Crystal record: SnCd5Se3TeS2 (Cm)

This crystal was derived from SnGe5Se3Te3 (Cm; itself made from Ge2SeTe by substitution) by replacing 66.7% of the Te by S in an ordered pattern, then replacing Ge by Cd.

PBEsol: plane-wave DFT (GPAW), gave the structure
r2SCAN: meta-GGA DFT (VASP), at the PBEsol geometry

Computing times, on virtual CPUs of a shared Intel Xeon server
Method | k-points | One run
PBEsol (GPAW) | 8×8×3 | 4.7 min on 8 CPUs
r2SCAN (VASP) | 8×8×3 | not given
One run is the wall time to compute the 12-atom cell from scratch, at fixed geometry with those k-points, plus any analysis of its bands, orbitals and charges, which differs between methods.

A machine-learned potential finds that this structure, once disturbed, distorts and gains at least 17 meV per atom. The formation energy's elemental references include the S8 molecule. The density of states is a broadened average over interpolated bands, and can be 20% or more from the value at the Fermi level itself.

The crystal is monoclinic (Cm). Its primitive cell in fractional coordinates:
a, b, c = 6.915, 6.915, 11.273 Å; α, β, γ = 113.97°, 113.97°, 33.84°
Cd 0.9858 0.9858 0.237
Cd 0.6577 0.6577 0.0733
Cd 0.6752 0.6752 0.5942
Cd 0.3448 0.3448 0.4233
Cd 0.3427 0.3427 0.919
Se 0.3271 0.3271 0.1572
Se 0.0025 0.0025 0.4987
Se 0.6729 0.6729 0.837
Sn 0.9952 0.9952 0.7514
S 0.9979 0.9979 0.001
S 0.3303 0.3303 0.6731
Te 0.6679 0.6679 0.3347

Method | Formation energy (eV/atom) | Volume per atom (Å³) | Density of states within 0.4 eV of E_F (states/eV per atom)
PBEsol | −0.454 | 22.65 | 0.11
r2SCAN | n/a | n/a | 0.06

It has no band gap in PBEsol. The machine-learned potential PET-MAD-S 1.6 has no result, as it relaxes the parent to another structure.